Relaxed structures: CeZnIn

In CeZnIn, every In atom was replaced by Mg, Cd or Pb. Each began in the structure of CeZnIn, and the atoms and the lattice relaxed within its symmetry.

CeZnCd (P63/mmc), held on the lattice of CeZnIn, spin-polarized, relaxed in PBEsol:
{"group": "P6_3/mmc", "cell": {"a": 4.765, "c": 6.85}, "sites": [["Cd", "2d", "1/3", "2/3", 0.75], ["Ce", "2a", 0, 0, 0], ["Zn", "2c", "1/3", "2/3", 0.25]]}
